Relaxed structures: WIr3O8

In WIr3O8, one O atom in 16 (site 1 of 3) was replaced by N, P or As. All runs used one cell of 24 atoms, in which the atoms and the lattice relaxed.

WIr3O8 (Cmmm), relaxed in vdW-DF-cx (SIESTA):
{"group": "Cmmm", "cell": {"a": 6.384, "b": 6.44, "c": 6.32}, "sites": [["Ir", "2a", 0, 0, 0], ["Ir", "4l", 0, 0.5, 0.2476], ["O", "4g", 0.1934, 0.5, 0], ["O", "4h", 0.1941, 0.5, 0.5], ["O", "8n", 0, 0.191, 0.2589], ["W", "2d", 0, 0, 0.5]]}

N substituting for O (site 1 of 3) in WIr3O8 (Cmmm), 1 in 16, relaxed in PBE (VASP):
{"group": "Imm2", "cell": {"a": 6.569, "b": 12.623, "c": 6.48}, "sites": [["Ir", "2a", 0, 0, 0.001], ["Ir", "2b", 0, 0.5, 0.0153], ["Ir", "4d", 0, 0.1241, 0.499], ["Ir", "4d", 0, 0.3788, 0.4935], ["N", "2b", 0, 0.5, 0.3098], ["O", "2a", 0, 0, 0.3055], ["O", "2a", 0, 0, 0.6943], ["O", "2b", 0, 0.5, 0.6964], ["O", "4d", 0, 0.2482, 0.6968], ["O", "4d", 0, 0.2496, 0.3009], ["O", "8e", 0.1921, 0.1303, 0], ["O", "8e", 0.1923, 0.369, 0.0005], ["W", "4d", 0, 0.25, 0.9976]]}

N substituting for O (site 1 of 3) in WIr3O8 (Cmmm), 1 in 16, relaxed in vdW-DF-cx (SIESTA):
{"group": "Imm2", "cell": {"a": 6.456, "b": 12.611, "c": 6.385}, "sites": [["Ir", "2a", 0, 0, 0.9991], ["Ir", "2b", 0, 0.5, 0.9853], ["Ir", "4d", 0, 0.1239, 0.5013], ["Ir", "4d", 0, 0.3788, 0.5058], ["N", "2b", 0, 0.5, 0.6898], ["O", "2a", 0, 0, 0.3062], ["O", "2a", 0, 0, 0.6944], ["O", "2b", 0, 0.5, 0.3038], ["O", "4d", 0, 0.2481, 0.3057], ["O", "4d", 0, 0.2498, 0.6968], ["O", "8e", 0.1914, 0.1294, 0.9997], ["O", "8e", 0.1917, 0.37, 0.9997], ["W", "4d", 0, 0.25, 0.0024]]}

P substituting for O (site 1 of 3) in WIr3O8 (Cmmm), 1 in 16, relaxed in PBE (VASP):
{"group": "Imm2", "cell": {"a": 6.553, "b": 12.782, "c": 6.674}, "sites": [["Ir", "2a", 0, 0, 0.9942], ["Ir", "2b", 0, 0.5, 0.018], ["Ir", "4d", 0, 0.1223, 0.5006], ["Ir", "4d", 0, 0.3712, 0.4994], ["O", "2a", 0, 0, 0.304], ["O", "2a", 0, 0, 0.6942], ["O", "2b", 0, 0.5, 0.3202], ["O", "4d", 0, 0.2382, 0.2898], ["O", "4d", 0, 0.2469, 0.696], ["O", "8e", 0.1896, 0.1313, 0.9887], ["O", "8e", 0.1922, 0.3681, 0.0097], ["P", "2b", 0, 0.5, 0.7024], ["W", "4d", 0, 0.2494, 0.0012]]}

P substituting for O (site 1 of 3) in WIr3O8 (Cmmm), 1 in 16, relaxed in vdW-DF-cx (SIESTA):
{"group": "Imm2", "cell": {"a": 6.439, "b": 12.772, "c": 6.58}, "sites": [["Ir", "2a", 0, 0, 0.994], ["Ir", "2b", 0, 0.5, 0.0213], ["Ir", "4d", 0, 0.1219, 0.5006], ["Ir", "4d", 0, 0.3709, 0.498], ["O", "2a", 0, 0, 0.304], ["O", "2a", 0, 0, 0.6943], ["O", "2b", 0, 0.5, 0.3222], ["O", "4d", 0, 0.2378, 0.2921], ["O", "4d", 0, 0.2469, 0.6934], ["O", "8e", 0.1887, 0.1303, 0.987], ["O", "8e", 0.1917, 0.3691, 0.0112], ["P", "2b", 0, 0.5, 0.703], ["W", "4d", 0, 0.2496, 0]]}

As substituting for O (site 1 of 3) in WIr3O8 (Cmmm), 1 in 16, relaxed in PBE (VASP):
{"group": "Imm2", "cell": {"a": 6.539, "b": 12.837, "c": 6.745}, "sites": [["As", "2b", 0, 0.5, 0.7084], ["Ir", "2a", 0, 0, 0.9922], ["Ir", "2b", 0, 0.5, 0.0346], ["Ir", "4d", 0, 0.1218, 0.5], ["Ir", "4d", 0, 0.3678, 0.4944], ["O", "2a", 0, 0, 0.3038], ["O", "2a", 0, 0, 0.6932], ["O", "2b", 0, 0.5, 0.3268], ["O", "4d", 0, 0.2364, 0.2862], ["O", "4d", 0, 0.246, 0.6939], ["O", "8e", 0.189, 0.1316, 0.9854], ["O", "8e", 0.1917, 0.3681, 0.0123], ["W", "4d", 0, 0.2491, 0.0005]]}

As substituting for O (site 1 of 3) in WIr3O8 (Cmmm), 1 in 16, relaxed in vdW-DF-cx (SIESTA):
{"group": "Imm2", "cell": {"a": 6.422, "b": 12.822, "c": 6.65}, "sites": [["As", "2b", 0, 0.5, 0.7097], ["Ir", "2a", 0, 0, 0.9919], ["Ir", "2b", 0, 0.5, 0.039], ["Ir", "4d", 0, 0.1213, 0.4997], ["Ir", "4d", 0, 0.3672, 0.4928], ["O", "2a", 0, 0, 0.3034], ["O", "2a", 0, 0, 0.6933], ["O", "2b", 0, 0.5, 0.3297], ["O", "4d", 0, 0.236, 0.2884], ["O", "4d", 0, 0.2458, 0.6915], ["O", "8e", 0.1881, 0.1306, 0.9837], ["O", "8e", 0.1912, 0.3691, 0.014], ["W", "4d", 0, 0.2493, 0.9986]]}
